Tetragonal Re3P from first principles

Re3P was built from Mo3P (I-42m) by replacing Mo by Re.

Method
We optimised the atoms and lattice with plane-wave PBEsol, keeping the symmetry. For comparison we relaxed it with the machine-learned potential PET-OMat-S.

Computing times, on virtual CPUs of a shared Intel Xeon (Granite Rapids) server
Method | k-points | One run
PBEsol | 6×6×6 | 4.8 min on 1 CPU
r2SCAN | 6×6×6 | 2.3 min on 1 CPU
PET-OMat-S | n/a | under 1 s on 1 CPU
One run is the wall time to compute the 16-atom cell from scratch, at fixed geometry with those k-points, plus any analysis of its bands, orbitals and charges, which differs between methods.

The density of states is a broadened average over interpolated bands, and can be 20% or more from the value at the Fermi level itself. The formation energy's elemental references include orthorhombic P.

Structure
data_Re3P
_symmetry_space_group_name_H-M 'I-42m'
_symmetry_Int_Tables_number 121
_cell_length_a 9.502
_cell_length_b 9.502
_cell_length_c 4.882
_cell_angle_alpha 90
_cell_angle_beta 90
_cell_angle_gamma 90
loop_
_atom_site_label
_atom_site_fract_x
_atom_site_fract_y
_atom_site_fract_z
P1 0.2082 0.5 0
Re1 0.2024 0.2024 0.2984
Re2 0 0.3481 0
Re3 0.0994 0.0994 0.8093

Properties
Property | Method and value
Formation energy (eV/atom) | PBEsol gives −0.093, PET-OMat-S gives −0.012
Volume per atom (Å³) | PBEsol gives 13.77, PET-OMat-S gives 14.21
Bulk modulus (GPa) | PET-OMat-S gives 273
Density of states within 0.4 eV of E_F (states/eV per atom) | PBEsol gives 0.61

It has no band gap in PBEsol, and the states at the Fermi level are mainly Re d.

Stability
At 0 K, PET-OMat-S finds no imaginary vibration at the zone centre.